Computed properties of V4MgC2Sb (P-6m2)

V4MgC2Sb was built from V4InC2Sb (P-6m2) by replacing In by Mg.

How was it computed?
Our DFT code relaxed the cell in r2SCAN, with our DFT code's soft PAW datasets, plane waves to 500 eV, Gaussian smearing of 0.1 eV. A copy was also relaxed with PBEsol (our DFT code).

Computing times, on virtual CPUs of a shared AMD EPYC server
Method | k-points | One run
r2SCAN (our DFT code) | 15×15×3 | 55 s on 1 CPU
PBEsol (our DFT code) | 15×15×3 | 39 s on 1 CPU
mBEEF (VASP) | 15×15×3 | not given
HSE06 (our DFT code) | 12×12×3 | 44 s on 6 CPUs
HISS+SOC (our DFT code) | 12×12×3 | 2.6 min on 16 CPUs
PBEsol+DMFT (w2dynamics) | 18×18×4 | not given
One run is the wall time to compute the 8-atom cell from scratch, at fixed geometry with those k-points, plus any analysis of its bands, orbitals and charges, which differs between methods. DMFT's k-points and times are for primitive cells, which can have fewer atoms, and one run covers its bands and all the iterations of its loop.

The formation energy's elemental references include diamond-cubic C. The resistivity is only the part that phonons cause in a perfect, ordered crystal, by the Boltzmann equation with harmonic phonons and no thermal expansion. In tests, half of 74 compounds measured 1.1 to 2 times r2SCAN's value, or 1.2 to 2.1 times PBEsol's, in part from their defects. A quarter measured more, carbides often several times as much, and a few about a third less than was computed. With a mean free path under about 3 nm a real metal's resistivity begins to saturate. That is left out, and may be why PBEsol puts titanium's and vanadium's about 25% high. Vanadium's is 60% high in r2SCAN, which makes its coupling too strong. The mean over directions is the inverse of the mean conductivity, and is near a polycrystal's value.

Where are the atoms?
The crystal is hexagonal, P-6m2 (No. 187), with a = 3.102 Å, c = 13.043 Å. Its sites are C 2h (1/3, 2/3, 0.2599); V 2i (2/3, 1/3, 0.3367), 2g (0, 0, 0.1869); Mg 1e (2/3, 1/3, 0); Sb 1b (0, 0, 1/2).

What does the calculation predict?
Property | Method and value
Formation energy (eV/atom) | r2SCAN gives −0.325, PBEsol gives −0.317
Volume per atom (Å³) | r2SCAN gives 13.58, PBEsol gives 13.24
Resistivity from phonons at 300 K (mean over directions), in μΩ cm | r2SCAN gives 72.6, PBEsol gives 77.7
Bulk modulus (GPa) | PBEsol gives 120

It has no band gap in r2SCAN, and the states at the Fermi level are mainly V d. It has none in HSE06 or HISS+SOC either. Dynamical mean-field theory (PBEsol+DMFT in w2dynamics; U = 4.9 eV and J = 0.64 eV on V d; a static U of 2 eV on Sb p) describes the paramagnet at 600 K. Such results depend on U and J, and some true Mott insulators stay metals. The paramagnet is a Fermi liquid. It has a mass enhancement of 1.3 and no large unscreened d moment.

What is known of its stability?
At 0 K, r2SCAN finds no imaginary vibration in a supercell of 400 atoms.